Relaxed structures: AlBAs2

In AlBAs2, one As atom in 24 (site 6 of 6) was replaced by Si, S or Ge. All runs used one cell of 48 atoms, in which the atoms and the lattice relaxed.

AlBAs2 (P1), relaxed in r2SCAN:
48
Lattice="2.2659 7.327 -6.1379 2.2645 -7.3273 -6.1388 -9.6873 -1.8327 0.1786" pbc="T T T"
B 4.522 0.001 -12.271
As -3.208 -1.834 -11.359
As 0.237 -0.001 -11.122
B -2.992 -1.832 -9.248
B -2.992 1.832 -9.248
Al -6.295 -3.665 -9.011
B 0.112 -3.664 -9.047
Al -6.295 -0.002 -9.011
B 0.113 0 -9.047
As -3.884 -3.664 -8.462
As -0.979 -1.832 -8.537
As -3.884 -0.001 -8.462
As -0.978 1.831 -8.537
As 2.107 -3.665 -8.246
As 2.107 -0.001 -8.246
As 2.108 3.663 -8.246
Al -0.981 -5.496 -6.087
B 2.257 -3.663 -6.133
Al -0.981 -1.832 -6.087
B 2.257 0.001 -6.133
Al -0.98 1.831 -6.087
B 2.258 3.664 -6.133
Al -0.98 5.495 -6.087
Al -4.175 -7.329 -6.038
Al -4.174 -3.665 -6.038
Al -4.174 -0.001 -6.038
Al -4.174 3.662 -6.037
As 1.326 -5.495 -5.477
As 1.327 -1.832 -5.477
As 1.327 1.832 -5.477
As 1.327 5.495 -5.477
As -5.473 -5.497 -5.22
As -5.473 -1.833 -5.22
As -5.473 1.83 -5.22
As -2.028 -3.664 -4.984
As -2.028 -0.001 -4.984
As -2.028 3.663 -4.983
B -5.257 -1.831 -3.11
B -5.257 1.832 -3.109
Al -8.561 -3.665 -2.873
B -2.153 -3.664 -2.909
Al -8.56 -0.001 -2.872
B -2.153 0 -2.908
As -3.244 -1.832 -2.399
As -3.244 1.831 -2.398
As -6.149 -3.664 -2.324
As -6.149 -0.001 -2.323
As -0.158 -0.001 -2.107

AlBAs2 (P1), relaxed in PBEsol:
48
Lattice="2.2705 7.2868 -6.1309 2.269 -7.2873 -6.1321 -9.6559 -1.8227 0.1972" pbc="T T T"
B 4.528 0.001 -12.253
As -3.18 -1.824 -11.339
As 0.262 -0.001 -11.073
B -2.959 -1.821 -9.242
Al 3.396 -1.823 -9.178
B -2.959 1.822 -9.242
Al 3.396 1.821 -9.177
B 0.125 -3.644 -9.009
B 0.126 0 -9.009
As -3.834 -3.644 -8.458
As -0.963 -1.822 -8.526
As -3.834 0 -8.458
As -0.962 1.821 -8.526
As 2.104 -3.645 -8.219
As 2.104 -0.001 -8.218
As 2.105 3.642 -8.218
Al -0.978 -5.466 -6.077
B 2.258 -3.642 -6.122
Al -0.977 -1.823 -6.077
B 2.258 0.001 -6.122
Al -0.977 1.821 -6.077
B 2.259 3.645 -6.121
Al -0.977 5.464 -6.077
Al -4.138 -7.289 -6.033
Al -4.138 -3.646 -6.033
Al -4.137 -0.002 -6.032
Al -4.137 3.642 -6.032
As 1.336 -5.465 -5.476
As 1.336 -1.821 -5.476
As 1.336 1.822 -5.476
As 1.337 5.466 -5.475
As -5.45 -5.468 -5.208
As -5.45 -1.824 -5.207
As -5.449 1.82 -5.207
As -2.008 -3.645 -4.941
As -2.008 -0.001 -4.941
As -2.007 3.642 -4.941
B -5.229 -1.821 -3.11
B -5.229 1.823 -3.11
Al 1.126 -1.823 -3.046
Al 1.127 1.821 -3.046
B -2.144 -3.643 -2.878
B -2.144 0 -2.878
As -3.232 -1.822 -2.395
As -3.232 1.822 -2.394
As -6.104 -3.644 -2.326
As -6.104 0 -2.326
As -0.165 -0.001 -2.087

Si substituting for As (site 6 of 6) in AlBAs2 (P1), 1 in 24, relaxed in r2SCAN:
48
Lattice="2.2848 7.2558 -6.1658 2.2872 -7.2537 -6.1624 -9.7129 -1.8121 0.2032" pbc="T T T"
B 4.565 0.009 -12.319
As -3.193 -1.821 -11.383
As 0.255 0.003 -11.149
B -2.985 -1.775 -9.27
B -2.99 1.786 -9.273
B 0.14 -3.623 -9.078
B 0.135 0.003 -9.072
Al -6.271 -3.611 -9.019
Al -6.206 0.004 -8.985
As -0.965 -1.815 -8.57
As -0.969 1.819 -8.571
As -3.858 -3.609 -8.489
Si -3.808 0.003 -8.522
As 2.129 -3.624 -8.27
As 2.123 0.015 -8.269
As 2.122 3.614 -8.27
B 2.274 -3.628 -6.16
B 2.273 0.001 -6.156
B 2.272 3.629 -6.157
Al -4.165 -7.251 -6.058
Al -0.959 -5.435 -6.104
Al -4.165 -3.61 -6.071
Al -0.979 -1.796 -6.117
Al -4.158 0.001 -6.142
Al -0.985 1.795 -6.12
Al -4.17 3.614 -6.074
Al -0.968 5.438 -6.109
As 1.341 -5.439 -5.478
As 1.331 -1.815 -5.491
As 1.325 1.812 -5.493
As 1.338 5.445 -5.489
As -5.482 -5.429 -5.22
As -5.485 -1.796 -5.206
As -5.486 1.796 -5.208
As -2.033 -3.622 -4.985
As -2.06 -0.002 -4.968
As -2.037 3.62 -4.991
B -5.267 -1.813 -3.104
B -5.267 1.821 -3.106
Al -8.559 -3.638 -2.858
B -2.147 -3.623 -2.909
Al -8.567 -0.001 -2.863
B -2.148 0.002 -2.901
As -3.25 -1.814 -2.392
As -3.249 1.818 -2.392
As -6.146 -3.64 -2.326
As -6.157 0.002 -2.315
As -0.16 -0.006 -2.099

Si substituting for As (site 6 of 6) in AlBAs2 (P1), 1 in 24, relaxed in PBEsol:
48
Lattice="2.2957 7.1952 -6.1637 2.296 -7.1937 -6.1616 -9.6919 -1.7984 0.2263" pbc="T T T"
B 4.581 0.008 -12.307
As -3.165 -1.81 -11.368
As 0.281 0.003 -11.107
B -2.941 -1.772 -9.273
B -2.946 1.781 -9.277
Al -6.237 -3.581 -8.991
B 0.161 -3.596 -9.046
Al -6.156 0.001 -8.951
B 0.153 0.002 -9.041
As -0.945 -1.803 -8.567
As -0.949 1.806 -8.57
As -3.808 -3.58 -8.491
Si -3.748 0.002 -8.528
As 2.131 -3.596 -8.246
As 2.123 0.018 -8.247
As 2.127 3.58 -8.248
B 2.278 -3.597 -6.151
Al -4.118 0 -6.151
Al -4.13 -7.192 -6.056
Al -0.953 -5.389 -6.1
Al -4.127 -3.577 -6.072
Al -0.98 -1.775 -6.116
B 2.278 0.001 -6.148
Al -0.987 1.771 -6.119
Al -4.132 3.578 -6.075
B 2.277 3.598 -6.149
Al -0.964 5.391 -6.103
As 1.348 -5.394 -5.476
As 1.336 -1.798 -5.495
As 1.329 1.797 -5.496
As 1.348 5.399 -5.49
As -5.466 -5.382 -5.209
As -5.468 -1.777 -5.194
As -5.47 1.774 -5.196
As -2.017 -3.59 -4.944
As -2.056 -0.004 -4.921
As -2.021 3.586 -4.95
B -5.239 -1.796 -3.105
B -5.24 1.804 -3.107
B -2.135 -3.592 -2.879
B -2.138 0.001 -2.864
Al -8.533 -3.611 -2.833
Al -8.541 -0.004 -2.838
As -3.24 -1.799 -2.387
As -3.24 1.802 -2.387
As -6.106 -3.609 -2.33
As -6.117 0.002 -2.316
As -0.168 -0.008 -2.074

S substituting for As (site 6 of 6) in AlBAs2 (P1), 1 in 24, spin-polarized, relaxed in r2SCAN:
48
Lattice="2.2989 7.4461 -6.1341 2.2173 -7.3752 -6.0798 -9.6724 -1.9071 0.1826" pbc="T T T"
As -3.228 -1.841 -11.268
As 0.232 0.048 -11.071
B -3.077 -1.966 -9.148
Al 3.351 -1.832 -9.129
B 0.069 -3.667 -8.982
B 0.061 0.054 -9.008
Al -6.267 -0.102 -8.935
As -1.038 -1.821 -8.483
As -0.96 1.964 -8.521
As -3.901 -3.785 -8.414
S -4.031 -0.4 -8.327
As 2.06 -3.67 -8.182
As 2.054 0.015 -8.2
As 2.213 3.741 -8.217
B 2.218 -3.655 -6.073
B 2.234 0.031 -6.091
Al -0.98 1.886 -6.081
Al -0.947 5.573 -6.077
Al -1.001 -5.549 -6.018
Al -4.193 -3.739 -5.98
Al -0.995 -1.847 -6.047
Al -4.203 -0.119 -6.044
Al -4.143 3.698 -6.022
Al -4.227 -7.421 -5.947
B -7.381 1.829 -5.935
As 1.329 1.888 -5.462
As 1.361 5.582 -5.474
As 1.313 -5.53 -5.397
As 1.302 -1.818 -5.432
As -5.502 -5.559 -5.174
As -5.488 -1.895 -5.157
As -5.416 1.805 -5.248
As -2.033 -3.691 -4.952
As -2.038 0.022 -5.017
As -2 3.726 -4.971
B -5.07 -5.05 -3.247
B -5.256 -1.777 -3.06
B -5.22 1.808 -3.109
Al 1.131 1.87 -3.039
B -2.097 -3.686 -2.881
B -2.146 0.017 -2.923
Al -8.517 -3.733 -2.831
As -3.217 -1.825 -2.389
As -3.216 1.843 -2.392
As -6.113 -3.57 -2.304
As -6.13 0.023 -2.3
As -0.151 0.008 -2.116
B -0.014 -0.004 -0.001

S substituting for As (site 6 of 6) in AlBAs2 (P1), 1 in 24, spin-polarized, relaxed in PBEsol:
48
Lattice="2.304 7.4014 -6.1235 2.2247 -7.3339 -6.072 -9.643 -1.8946 0.2026" pbc="T T T"
B 4.508 0.065 -12.192
As -3.2 -1.835 -11.24
As 0.26 0.046 -11.019
B -3.044 -1.945 -9.132
Al 3.36 -1.823 -9.109
B 0.076 0.047 -8.967
B 0.082 -3.646 -8.94
Al -6.228 -0.103 -8.894
As -1.018 -1.81 -8.47
As -0.937 1.946 -8.506
As -3.85 -3.764 -8.401
S -3.962 -0.375 -8.332
As 2.058 -3.65 -8.151
As 2.054 0.012 -8.168
As 2.21 3.717 -8.185
B 2.212 -3.637 -6.058
B 2.233 0.029 -6.075
Al -0.974 1.876 -6.065
Al -0.942 5.539 -6.064
Al -0.996 -5.515 -6.006
Al -4.16 -3.73 -5.962
Al -0.991 -1.837 -6.034
Al -4.171 -0.126 -6.042
Al -4.11 3.673 -6.007
Al -4.186 -7.391 -5.946
B -7.351 1.819 -5.897
As 1.34 1.878 -5.457
As 1.372 5.55 -5.467
As 1.323 -5.497 -5.392
As 1.311 -1.807 -5.424
As -5.487 -5.549 -5.154
As -5.393 1.789 -5.231
As -5.467 -1.893 -5.144
As -2.022 0.024 -4.975
As -2.015 -3.668 -4.909
As -1.98 3.706 -4.925
B -5.033 -5.013 -3.26
B -5.222 -1.765 -3.066
B -5.189 1.799 -3.109
Al 1.131 1.859 -3.029
B -2.089 -3.661 -2.85
B -2.137 0.018 -2.895
Al -8.488 -3.71 -2.799
As -3.205 -1.814 -2.386
As -3.204 1.834 -2.386
As -6.071 -3.544 -2.3
As -6.086 0.026 -2.304
As -0.16 0.008 -2.096

Ge substituting for As (site 6 of 6) in AlBAs2 (P1), 1 in 24, relaxed in r2SCAN:
48
Lattice="2.277 7.2813 -6.1666 2.285 -7.277 -6.1586 -9.7027 -1.8145 0.1993" pbc="T T T"
B 4.558 0.007 -12.316
As -3.187 -1.825 -11.389
As 0.255 0.007 -11.151
B -2.974 -1.81 -9.284
B -2.985 1.828 -9.292
B 0.142 -3.638 -9.076
B 0.127 0.005 -9.075
Al -6.272 -3.619 -9.019
Al -6.238 0.011 -8.995
As -0.963 -1.825 -8.571
As -0.972 1.832 -8.573
As -3.856 -3.625 -8.491
Ge -3.817 0.006 -8.507
As 2.129 -3.635 -8.27
As 2.116 0.013 -8.268
As 2.116 3.633 -8.269
B 2.272 -3.636 -6.16
B 2.265 0.002 -6.154
B 2.265 3.64 -6.155
Al -4.161 -7.271 -6.054
Al -0.958 -5.45 -6.101
Al -4.161 -3.61 -6.074
Al -0.983 -1.801 -6.119
Al -4.165 0.005 -6.111
Al -0.991 1.804 -6.122
Al -4.169 3.624 -6.077
Al -0.973 5.457 -6.11
As 1.346 -5.456 -5.478
As 1.327 -1.821 -5.489
As 1.318 1.819 -5.492
As 1.333 5.464 -5.49
As -5.47 -5.436 -5.229
As -5.484 -1.801 -5.202
As -5.485 1.811 -5.206
As -2.029 -3.632 -4.985
As -2.054 0 -4.967
As -2.036 3.634 -4.994
B -5.266 -1.813 -3.102
B -5.265 1.825 -3.104
Al -8.554 -3.644 -2.858
B -2.145 -3.627 -2.91
Al -8.563 0.002 -2.864
B -2.143 0.003 -2.899
As -3.248 -1.815 -2.393
As -3.245 1.825 -2.394
As -6.139 -3.641 -2.328
As -6.154 0.006 -2.316
As -0.157 -0.004 -2.1

Ge substituting for As (site 6 of 6) in AlBAs2 (P1), 1 in 24, relaxed in PBEsol:
48
Lattice="2.3004 7.1954 -6.1687 2.3004 -7.1947 -6.1677 -9.7005 -1.7987 0.2304" pbc="T T T"
B 4.591 0.006 -12.317
As -3.16 -1.818 -11.381
As 0.285 0.002 -11.115
B -2.924 -1.804 -9.292
B -2.928 1.812 -9.295
B 0.17 -3.6 -9.054
Al -6.238 -3.581 -8.996
Al -6.181 0 -8.967
B 0.153 0 -9.049
As -0.939 -1.812 -8.577
As -0.943 1.813 -8.579
As -3.807 -3.588 -8.498
Ge -3.76 0.001 -8.515
As 2.139 -3.598 -8.254
As 2.121 0.015 -8.253
As 2.129 3.585 -8.253
B 2.283 -3.596 -6.157
B 2.28 0.002 -6.153
B 2.279 3.598 -6.153
Al -4.131 -7.193 -6.058
Al -0.953 -5.389 -6.108
Al -4.124 -3.572 -6.078
Al -0.981 -1.777 -6.124
Al -4.118 -0.001 -6.123
Al -0.987 1.771 -6.127
Al -4.13 3.57 -6.082
Al -0.963 5.391 -6.108
As 1.348 -5.395 -5.487
As 1.336 -1.799 -5.501
As 1.33 1.796 -5.501
As 1.349 5.399 -5.493
As -5.467 -5.377 -5.216
As -5.475 -1.781 -5.19
As -5.477 1.775 -5.191
As -2.021 3.584 -4.952
As -2.017 -3.59 -4.947
As -2.047 -0.004 -4.917
B -5.243 -1.791 -3.101
B -5.244 1.8 -3.104
B -2.134 -3.587 -2.879
B -2.134 0.002 -2.861
Al -8.537 -3.612 -2.833
Al -8.545 -0.006 -2.837
As -3.242 -1.797 -2.388
As -3.241 1.8 -2.389
As -6.107 -3.602 -2.332
As -6.122 0.002 -2.314
As -0.164 -0.009 -2.072
